Relaxed structures: GeZrN2

In GeZrN2, every Zr atom was replaced by Sn or Hf. Each began in the structure of GeZrN2, and the atoms and the lattice relaxed within its symmetry.

GeZrN2 (R-3m), unstable to distortion according to a learned potential, relaxed in PBE (our DFT code):
{"group": "R-3m", "cell": {"a": 3.274, "c": 16.933}, "sites": [["Ge", "3a", 0, 0, 0], ["N", "6c", 0, 0, 0.2373], ["Zr", "3b", 0, 0, 0.5]]}

GeZrN2 (R-3m), unstable to distortion according to a learned potential, relaxed in rVV10 (VASP):
{"group": "R-3m", "cell": {"a": 3.307, "c": 17.041}, "sites": [["Ge", "3a", 0, 0, 0], ["N", "6c", 0, 0, 0.2369], ["Zr", "3b", 0, 0, 0.5]]}

GeZrN2 (R-3m), unstable to distortion according to a learned potential, relaxed in r2SCAN+rVV10 (VASP):
{"group": "R-3m", "cell": {"a": 3.259, "c": 16.81}, "sites": [["Ge", "3a", 0, 0, 0], ["N", "6c", 0, 0, 0.2376], ["Zr", "3b", 0, 0, 0.5]]}

GeZrN2 (R-3m), unstable to distortion according to a learned potential, relaxed in optB88-vdW (CP2K):
{"group": "R-3m", "cell": {"a": 3.298, "c": 17.006}, "sites": [["Ge", "3a", 0, 0, 0], ["N", "6c", 0, 0, 0.2367], ["Zr", "3b", 0, 0, 0.5]]}

GeSnN2 (R-3m), unstable to distortion according to a learned potential, relaxed in PBE (our DFT code):
{"group": "R-3m", "cell": {"a": 3.325, "c": 16.634}, "sites": [["Ge", "3a", 0, 0, 0], ["N", "6c", 0, 0, 0.2395], ["Sn", "3b", 0, 0, 0.5]]}

GeSnN2 (R-3m), unstable to distortion according to a learned potential, relaxed in rVV10 (VASP):
{"group": "R-3m", "cell": {"a": 3.356, "c": 16.79}, "sites": [["Ge", "3a", 0, 0, 0], ["N", "6c", 0, 0, 0.2394], ["Sn", "3b", 0, 0, 0.5]]}

GeSnN2 (R-3m), unstable to distortion according to a learned potential, relaxed in r2SCAN+rVV10 (VASP):
{"group": "R-3m", "cell": {"a": 3.282, "c": 16.508}, "sites": [["Ge", "3a", 0, 0, 0], ["N", "6c", 0, 0, 0.2388], ["Sn", "3b", 0, 0, 0.5]]}

GeSnN2 (R-3m), unstable to distortion according to a learned potential, relaxed in optB88-vdW (CP2K):
{"group": "R-3m", "cell": {"a": 3.358, "c": 16.795}, "sites": [["Ge", "3a", 0, 0, 0], ["N", "6c", 0, 0, 0.2394], ["Sn", "3b", 0, 0, 0.5]]}

GeHfN2 (R-3m), unstable to distortion according to a learned potential, relaxed in rVV10 (VASP):
{"group": "R-3m", "cell": {"a": 3.279, "c": 17.054}, "sites": [["Ge", "3a", 0, 0, 0], ["Hf", "3b", 0, 0, 0.5], ["N", "6c", 0, 0, 0.2357]]}

GeHfN2 (R-3m), unstable to distortion according to a learned potential, relaxed in r2SCAN+rVV10 (VASP):
{"group": "R-3m", "cell": {"a": 3.223, "c": 16.819}, "sites": [["Ge", "3a", 0, 0, 0], ["Hf", "3b", 0, 0, 0.5], ["N", "6c", 0, 0, 0.2362]]}

GeHfN2 (R-3m), unstable to distortion according to a learned potential, relaxed in optB88-vdW (CP2K):
{"group": "R-3m", "cell": {"a": 3.255, "c": 16.997}, "sites": [["Ge", "3a", 0, 0, 0], ["Hf", "3b", 0, 0, 0.5], ["N", "6c", 0, 0, 0.2349]]}
